Tetragonal Mg6AgAl from first principles

The starting structure is a calculated one from the Alexandria database (agm005764357).

r2SCAN: meta-GGA DFT (our DFT code), gave the structure
PBEsol: plane-wave DFT (our DFT code), relaxed for itself
MACE-MPA-0: machine-learned potential, relaxed for itself

Computing times, on virtual CPUs of a shared AMD EPYC server
Method | k-points | One run
r2SCAN (our DFT code) | 8×8×8 | 54 s on 1 CPU
r2SCAN (VASP) | 8×8×8 | not given
PBEsol (our DFT code) | 8×8×8 | 33 s on 1 CPU
HSE06 (our DFT code) | 8×8×8 | 37 s on 12 CPUs
HSEsol (our DFT code) | 8×8×8 | 78 s on 12 CPUs
MACE-MPA-0 | n/a | under 1 s on 1 CPU
One run is the wall time to compute the 8-atom cell from scratch, at fixed geometry with those k-points, plus any analysis of its bands, orbitals and charges, which differs between methods.

The density of states is a broadened average over interpolated bands, and can be 20% or more from the value at the Fermi level itself.

Property | Method and value
Formation energy (eV/atom) | r2SCAN gives −0.020, PBEsol gives −0.034, MACE-MPA-0 gives −0.035
Volume per atom (Å³) | r2SCAN gives 20.64, PBEsol gives 20.51, MACE-MPA-0 gives 20.95
Bulk modulus (GPa) | PBEsol gives 45, MACE-MPA-0 gives 42
Density of states at E_F (states/eV per atom) | r2SCAN gives 0.33, PBEsol gives 0.36
Highest phonon at Γ (cm⁻¹) | PBEsol gives 269, MACE-MPA-0 gives 238

It has no band gap in r2SCAN. It has none in HSE06 or HSEsol either. r2SCAN+D4 in our DFT code has no result, as its dispersion term jumps near this geometry.

At 0 K, PBEsol finds no imaginary vibration at the zone centre.

The crystal is tetragonal (I4/mmm). Its primitive cell in extended XYZ format, in Å:
8
Lattice="0 -4.4804 0 -4.4804 0 0 2.2402 -2.2402 -8.2264" pbc="T T T"
Mg -2.24 -2.24 -4.104
Mg 0 -4.48 -4.122
Mg -2.24 -4.48 -6.379
Mg 0 -2.24 -1.848
Mg 0 -2.24 -6.379
Mg -2.24 -4.48 -1.848
Al -2.24 -2.24 0
Ag 0 0 0